Relaxed structures: Ba5CaMg4

Films of Ba5CaMg4 were cut with (110) or (101) faces. Each has the bulk's composition, and bare surfaces. Indices refer to the conventional cell of the ordered crystal (P4/mmm). The in-plane lattice was held at the bulk's, and all atoms relaxed.

Ba5CaMg4 (P4/mmm), relaxed in PBEsol:
{"group": "P4/mmm", "cell": {"a": 4.295, "c": 22.433}, "sites": [["Ba", "1a", 0, 0, 0], ["Ba", "2g", 0, 0, 0.1897], ["Ba", "2g", 0, 0, 0.3773], ["Ca", "1d", 0.5, 0.5, 0.5], ["Mg", "2h", 0.5, 0.5, 0.0943], ["Mg", "2h", 0.5, 0.5, 0.2851]]}

The (110) surface of Ba5CaMg4 (P4/mmm), 12.2 Å film, relaxed in r2SCAN:
40
Lattice="23.0473 0 0 0 6.2169 0 0 0 22.1606" pbc="T T F"
Ba 4.36 3.108 6.239
Ba 18.688 3.108 6.239
Ba 0 3.108 6.26
Ba 8.729 3.108 6.396
Ba 14.319 3.108 6.396
Mg 6.494 0 6.712
Mg 16.553 0 6.712
Mg 2.148 0 6.757
Mg 20.9 0 6.757
Ca 11.524 0 7.011
Mg 2.15 3.108 9.182
Mg 6.436 3.108 9.236
Mg 16.611 3.108 9.236
Mg 20.897 3.108 9.182
Ba 4.309 0 9.637
Ba 8.508 0 9.643
Ba 14.539 0 9.643
Ba 18.739 0 9.637
Ca 11.524 3.108 9.615
Ba 0 0 9.667
Ca 11.524 0 12.546
Ba 0 3.108 12.493
Ba 4.309 3.108 12.523
Ba 8.508 3.108 12.517
Ba 14.539 3.108 12.517
Ba 18.739 3.108 12.523
Mg 6.436 0 12.925
Mg 16.611 0 12.925
Mg 2.15 0 12.979
Mg 20.897 0 12.979
Ca 11.524 3.108 15.149
Mg 2.148 3.108 15.403
Mg 6.494 3.108 15.448
Mg 16.553 3.108 15.448
Mg 20.9 3.108 15.403
Ba 8.729 0 15.764
Ba 14.319 0 15.764
Ba 0 0 15.901
Ba 4.36 0 15.922
Ba 18.688 0 15.922

The (110) surface of Ba5CaMg4 (P4/mmm), 12.2 Å film, relaxed in PBEsol:
40
Lattice="22.4284 0 0 0 6.0751 0 0 0 22.1606" pbc="T T F"
Ba 0 3.038 6.419
Ba 4.297 3.038 6.395
Ba 8.549 3.038 6.415
Ba 13.88 3.038 6.415
Ba 18.132 3.038 6.395
Mg 6.429 0 6.811
Mg 16 0 6.811
Mg 2.139 0 6.872
Ca 11.214 0 6.884
Mg 20.289 0 6.872
Mg 2.132 3.038 9.316
Mg 6.434 3.038 9.31
Mg 15.995 3.038 9.31
Mg 20.296 3.038 9.316
Ca 11.214 3.038 9.525
Ba 0 0 9.697
Ba 4.301 0 9.675
Ba 8.458 0 9.652
Ba 13.97 0 9.652
Ba 18.128 0 9.675
Ba 0 3.038 12.464
Ba 4.301 3.038 12.486
Ba 8.458 3.038 12.508
Ba 13.97 3.038 12.508
Ba 18.128 3.038 12.486
Ca 11.214 0 12.636
Mg 2.132 0 12.845
Mg 20.296 0 12.845
Mg 6.434 0 12.851
Mg 15.995 0 12.851
Mg 2.139 3.038 15.288
Mg 6.429 3.038 15.35
Ca 11.214 3.038 15.276
Mg 16 3.038 15.35
Mg 20.289 3.038 15.288
Ba 0 0 15.742
Ba 8.549 0 15.746
Ba 13.88 0 15.746
Ba 4.297 0 15.765
Ba 18.132 0 15.765

The (101) surface of Ba5CaMg4 (P4/mmm), 12.7 Å film, relaxed in r2SCAN:
30
Lattice="23.4627 0 0 0 4.396 0 0 0 24.9115" pbc="T T F"
Ba 13.918 0 6.297
Mg 2.874 2.198 6.785
Ba 18.349 0 7.226
Mg 6.081 2.198 7.459
Ca 10.17 2.198 7.585
Ba 23.044 0 8.104
Mg 15.633 2.198 8.777
Ba 3.663 0 9.541
Mg 20.273 2.198 9.67
Ba 7.658 0 10.045
Ba 12.827 0 10.234
Mg 0.896 2.198 10.876
Ba 17.478 0 11.309
Mg 5.458 2.198 12.186
Ba 21.76 0 12.456
Ca 10.029 2.198 12.456
Mg 14.6 2.198 12.726
Ba 2.58 0 13.603
Mg 19.162 2.198 14.036
Ba 7.23 0 14.677
Ba 12.4 0 14.866
Mg 23.247 2.198 15.241
Ba 16.394 0 15.37
Mg 4.425 2.198 16.134
Ba 20.476 0 16.808
Ca 9.888 2.198 17.327
Mg 13.977 2.198 17.452
Ba 1.709 0 17.686
Mg 17.183 2.198 18.127
Ba 6.139 0 18.615

The (101) surface of Ba5CaMg4 (P4/mmm), 12.7 Å film, relaxed in PBEsol:
30
Lattice="22.836 0 0 0 4.2957 0 0 0 24.9115" pbc="T T F"
Ba 13.541 0 6.423
Mg 2.685 2.148 6.943
Ba 17.821 0 7.365
Mg 5.948 2.148 7.56
Ca 9.939 2.148 7.594
Ba 22.393 0 8.19
Mg 15.159 2.148 8.912
Ba 3.621 0 9.589
Mg 19.68 2.148 9.783
Ba 7.574 0 10.043
Ba 12.386 0 10.264
Mg 0.901 2.148 10.89
Ba 16.966 0 11.365
Mg 5.417 2.148 12.172
Ba 21.179 0 12.456
Ca 9.761 2.148 12.456
Mg 14.105 2.148 12.74
Ba 2.556 0 13.547
Mg 18.621 2.148 14.022
Ba 7.136 0 14.647
Ba 11.947 0 14.869
Mg 22.678 2.148 15.129
Ba 15.901 0 15.322
Mg 4.363 2.148 15.999
Ba 19.964 0 16.721
Ca 9.583 2.148 17.317
Mg 13.574 2.148 17.352
Ba 1.701 0 17.546
Mg 16.837 2.148 17.968
Ba 5.981 0 18.489
